Crystal record: Sb8Se5S7 (Pm)

This crystal was modelled from Sb2Se3 (Pnma) by replacing 58.3% of the Se by S in an ordered pattern.

Method
PBE+D3(BJ): plane-wave DFT (VASP), gave the structure
HSE06@PBE: hybrid DFT (GPAW), at the PBE+D3(BJ) geometry

Computing times, on virtual CPUs of a shared server
Method | k-points | One run
PBE+D3(BJ) (VASP) | 2×6×2 | not given
r2SCAN+D3(BJ) (VASP) | 2×6×2 | not given
HSE06@PBE (GPAW) | 1×3×1 | 2.4 min on 4 CPUs
One run is the wall time to compute the 20-atom cell from scratch, at fixed geometry with those k-points, plus any analysis of its bands, orbitals and charges, which differs between methods.

The HSE06@PBE k-mesh misses a band edge, which was reached by a step of 0.13 eV along the PBE+D3(BJ) bands. The formation energy's elemental references include the S8 molecule.

Properties
Band gap (eV): PBE+D3(BJ) gives 0.88, HSE06@PBE gives 1.37
Formation energy (eV/atom): PBE+D3(BJ) gives −0.332
Volume per atom (Å³): PBE+D3(BJ) gives 24.70

In PBE+D3(BJ) the gap is indirect; the valence edge is mainly Se p and S p.

Stability
At 0 K, the machine-learned potential PET-OMAD-S+D3(BJ) finds no imaginary vibration in a supercell of 80 atoms. Its PBE+D3(BJ) energy of mixing from Sb2Se3 and Sb2S3 in the Pnma structure is +3 meV/atom.

Structure
The crystal is monoclinic (Pm). Its primitive cell in fractional coordinates:
a, b, c = 11.479, 3.898, 11.04 Å; α, β, γ = 90°, 89.55°, 90°
S 0.9581 0.75 0.1317
S 0.0462 0.25 0.8758
S 0.5438 0.25 0.6232
S 0.4506 0.75 0.3685
S 0.6186 0.75 0.0536
S 0.3798 0.25 0.9398
S 0.1235 0.75 0.4436
Se 0.2232 0.25 0.1958
Se 0.784 0.75 0.8118
Se 0.2809 0.75 0.6955
Se 0.7172 0.25 0.2984
Se 0.8706 0.25 0.5568
Sb 0.1544 0.75 0.0319
Sb 0.8509 0.25 0.9778
Sb 0.3469 0.25 0.5279
Sb 0.647 0.75 0.4643
Sb 0.0237 0.25 0.3315
Sb 0.9822 0.75 0.6794
Sb 0.4797 0.75 0.8259
Sb 0.5184 0.25 0.167